Crystal record: Cs2Cu3FeO4 (Ibam)

The starting structure is that of Cs2Li3GaO4 (Ibam), with Ga replaced by Fe, and Li replaced by Cu.

Method
VASP relaxed the atoms and the lattice in PBE+U, with PBE PAW potentials (O, Fe_pv, Cu, Cs_sv), a 520 eV cutoff, Gaussian smearing of 0.05 eV, U = 5.3 eV on Fe d and 5×5×5 k-points along the computed cell's own vectors. r2SCAN was run once at that geometry, with no U, from the same starting spins. The spins are collinear and spin–orbit coupling is left out, so no moment has an orbital part. An atom's moment is the part within a sphere round it, so the atoms' moments needn't add up to the cell's. In a test, such moments on V to Ni lay typically 0.2 to 0.4 μB from measured ordered moments. In a test, a search of spin orders like the one below ended with antiparallel spins for three in four known antiferromagnets, and with parallel ones for seven in eight ferromagnets.

Computing times, on virtual CPUs of a shared Intel Xeon server
Method | k-points | Work | Runs | Total CPU time
PBE+U (VASP) | 5×5×5 | 1 cell of 20 atoms, relaxed | 6 | 5.8 h
r2SCAN (VASP) | 5×5×5 | 1 cell of 20 atoms, fixed geometry | 1 | 2.2 h
A total includes any relaxation, mostly from another method's geometry, and further runs for band edges, spin states, other properties or references, whose cells and meshes can differ.

A machine-learned potential finds that the relaxed structure, once disturbed, distorts and gains about 175 meV per atom or more. In a metal, r2SCAN tends to overstate moments. The PBE+U formation energy is against the pure elements, each relaxed by the same method but with no U on Fe. It includes the fitted corrections of Wang et al. (2021) that the Materials Project uses: −0.687 eV for each O and −2.256 eV for each Fe. In a test on known compounds, such values lay typically 0.05 eV per atom from measured enthalpies, and over 0.18 in one case of ten. It doesn't show whether the crystal is stable against other compounds.

Structure
The crystal is orthorhombic, Ibam (No. 72), with a = 5.257 Å, b = 10.354 Å, c = 12.397 Å. These and the sites are of the conventional cell, and the computed one has 20 atoms.

Element | Site | Position | Spin moment in PBE+U (μB) | Spin moment in r2SCAN (μB)
O | 16k | 0.2189, 0.1132, 0.1649 | 0.14 | 0.19
Fe | 4a | 0, 0, 1/4 | 4.06 | 3.82
Cu | 8g | 0, 0.2607, 1/4 | 0.07 | 0.08
Cu | 4b | 0, 1/2, 1/4 | 0.11 | 0.13
Cs | 8j | 0.2386, 0.3715, 0 | 0.00 | 0.00

Results
Net spin moment of the 20-atom cell: PBE+U gives 10.01 μB, r2SCAN gives 10.00 μB
Formation energy: PBE+U gives −0.996 eV/atom
Volume: PBE+U gives 16.87 Å³ per atom

In PBE+U the state given has parallel spins, and no gap or one of under 0.1 eV. Its spins started with sizes of 5 μB on Fe and 1 μB on Cu. The crystal was first relaxed from a start with parallel spins, and one other pattern of signs was then tried at that geometry. The first state is the one given. The other had antiparallel spins that cancel, and lay within 1 meV per atom of Fe of it, above or below. So small a difference leaves the true order open. The relaxation kept the symmetry of the atoms and their starting spins. Any distortions of under 0.02 Å were then averaged out.